Relaxed structures: Ti3Cr2N5

Biaxial strain was applied to Ti3Cr2N5 in the (010) plane. Positive strain is tensile. The atoms and the rest of the lattice relaxed, so that the only stress is the imposed one.

Ti3Cr2N5 (C2/m), -0.8% biaxial strain in the (010) plane, spin-polarized, relaxed in PBEsol (Quantum ESPRESSO):
{"group": "C2/m", "cell": {"a": 9.166, "b": 4.183, "c": 6.482, "beta": 134.65}, "sites": [["Cr", "4i", 0.1999, 0.5, 0.3002], ["N", "2c", 0, 0, 0.5], ["N", "4i", 0.0981, 0.5, 0.9021], ["N", "4i", 0.2022, 0, 0.3055], ["Ti", "2d", 0, 0.5, 0.5], ["Ti", "4i", 0.0942, 0, 0.8938]]}

Ti3Cr2N5 (C2/m), +0.8% biaxial strain in the (010) plane, spin-polarized, relaxed in PBEsol (Quantum ESPRESSO):
{"group": "C2/m", "cell": {"a": 9.314, "b": 4.153, "c": 6.586, "beta": 134.65}, "sites": [["Cr", "4i", 0.1994, 0.5, 0.2997], ["N", "2c", 0, 0, 0.5], ["N", "4i", 0.0985, 0.5, 0.9024], ["N", "4i", 0.2024, 0, 0.3056], ["Ti", "2d", 0, 0.5, 0.5], ["Ti", "4i", 0.0921, 0, 0.8905]]}

Ti3Cr2N5 (C2/m), +1.6% biaxial strain in the (010) plane, spin-polarized, relaxed in PBEsol (Quantum ESPRESSO):
{"group": "C2/m", "cell": {"a": 9.388, "b": 4.141, "c": 6.638, "beta": 134.65}, "sites": [["Cr", "4i", 0.1983, 0.5, 0.2988], ["N", "2c", 0, 0, 0.5], ["N", "4i", 0.0989, 0.5, 0.9027], ["N", "4i", 0.2026, 0, 0.3058], ["Ti", "2d", 0, 0.5, 0.5], ["Ti", "4i", 0.0907, 0, 0.8888]]}

Ti3Cr2N5 (C2/m), +1.6% biaxial strain in the (010) plane, other dimensions held, spin-polarized, relaxed in PBEsol (Quantum ESPRESSO):
{"group": "C2/m", "cell": {"a": 9.388, "b": 4.168, "c": 6.638, "beta": 134.65}, "sites": [["Cr", "4i", 0.1986, 0.5, 0.2994], ["N", "2c", 0, 0, 0.5], ["N", "4i", 0.0988, 0.5, 0.9027], ["N", "4i", 0.2024, 0, 0.3055], ["Ti", "2d", 0, 0.5, 0.5], ["Ti", "4i", 0.091, 0, 0.8888]]}
